Crystal record: Sn2GeSi5 (Amm2)

This crystal was built from Ge3Si5 (Amm2; itself made from Si by substitution) by replacing 66.7% of the Ge by Sn in an ordered pattern.

We optimised the atoms and lattice with plane-wave r2SCAN in VASP, keeping the symmetry. For comparison we relaxed it with PBEsol (VASP) and the machine-learned potential PET-OMat-S.

Computing times, on virtual CPUs of a shared Intel Xeon server
Method | k-points | One run
r2SCAN (VASP) | 6×4×4 | 3.6 min on 1 CPU
PBEsol (VASP) | 6×4×4 | 84 s on 1 CPU
r2SCAN+rVV10 (VASP) | 6×4×4 | 5.2 min on 1 CPU
PET-OMat-S | n/a | under 1 s on 1 CPU
One run is the wall time to compute the 8-atom cell from scratch, at fixed geometry with those k-points, plus any analysis of its bands, orbitals and charges, which differs between methods.

The hardness isn't simulated, but is estimated as 0.151 times the shear modulus, by Teter's empirical rule. In tests on known covalent crystals, that was typically within 20% of the measured hardness, and at times 50% off. It leaves out the hardening of real samples by alloying, dopants and other defects.

The crystal is orthorhombic (Amm2). Its primitive cell in POSCAR format:
Sn2GeSi5
1.0
4.0461 0 0
0 4.0698 5.7623
0 -4.0698 5.7623
Si Sn Ge
5 2 1
Direct
0.5 0.8779 0.3583
0 0.7682 0.2429
0 0.8882 0.8882
0.5 0.3583 0.8779
0 0.2429 0.7682
0.5 0.7505 0.7505
0 0.3771 0.3771
0.5 0.2369 0.2369

Property | Method and value
Band gap (eV) | r2SCAN gives 0.28, PBEsol gives 0.00
Formation energy (eV/atom) | r2SCAN gives 0.098, PBEsol gives 0.089, PET-OMat-S gives 0.098
Volume per atom (Å³) | r2SCAN gives 23.72, PBEsol gives 23.56, PET-OMat-S gives 24.25
Bulk modulus (GPa) | r2SCAN gives 76, PBEsol gives 73, PET-OMat-S gives 66
Vickers hardness estimate (GPa) | r2SCAN gives 7.8, PBEsol gives 6.7, PET-OMat-S gives 6.3

At 0 K, PBEsol finds no imaginary vibration at the zone centre. In r2SCAN it is unstable against its elements.